Computed properties of CaAgSb (P63mc)

The starting structure is a calculated one from the Open Quantum Materials Database.

We optimised the atoms and lattice with plane-wave PBEsol in Quantum ESPRESSO, keeping the symmetry. We then ran the hybrid HSE06 (VASP) on the result.

Computing times, on virtual CPUs of a shared Intel Xeon server
Method | k-points | One run
PBEsol (Quantum ESPRESSO) | 6×6×3 | 5.9 min on 1 CPU
r2SCAN (VASP) | 6×6×3 | not given
mBEEF (VASP) | 6×6×3 | not given
PBE0 (VASP) | 3×3×2 | not given
HSE06 (VASP) | 3×3×2 | not given
One run is the wall time to compute the 6-atom cell from scratch, at fixed geometry with those k-points, plus any analysis of its bands, orbitals and charges, which differs between methods.

Spin-orbit coupling is left out of the gap, though the crystal holds Sb. A mobility here is the drift mobility that phonons alone allow, with no impurities, defects or alloy disorder; a Hall mobility can be 0.6 to 2 times that. It is from the Boltzmann equation at its own method's geometry, with bands fitted to a separate HSE06 run and spin–orbit coupling added. The phonons and couplings are PBEsol's, as the program for them takes no meta-GGA. The phonons are adjusted to match the speeds of sound and zone-centre vibrations of that method, and PBEsol's permittivity is lowered by a rule tuned to measured ones. In tests with r2SCAN the mobility was 0.7 to 1.2 times the highest measured one for the purest crystals (Si, Ge, GaAs and InP). Across 33 crystals this ratio was typically 1.3, as it was with PBEsol, and between 0.8 and 5 in four cases out of five. A change of under about 10% can be numerical.

The crystal is hexagonal (P63mc). Its primitive cell in extended XYZ format, in Å:
6
Lattice="4.6923 0 0 -2.3462 4.0637 0 0 0 7.5463" pbc="T T T"
Ca 0 0 0.003
Ca 0 0 3.776
Ag 0 2.709 1.452
Ag 2.346 1.355 5.225
Sb 0 2.709 5.937
Sb 2.346 1.355 2.164

Band gap (eV): PBEsol gives 0.06, HSE06 gives 0.58
Formation energy (eV/atom): PBEsol gives −0.726
Volume per atom (Å³): PBEsol gives 23.98
Electron mobility at 300 K (mean over directions), in cm²/(V s): PBEsol gives 147

PBE0 typically makes a semiconductor's gap 0.5 eV too wide. The hybrid PBE0 in the program VASP disagrees on the band gap, giving 1.23 eV.

A sample of this composition has been made, with a cell that fits Pnma (Świątek, 2025).

At 0 K, PBEsol finds no imaginary vibration at the zone centre.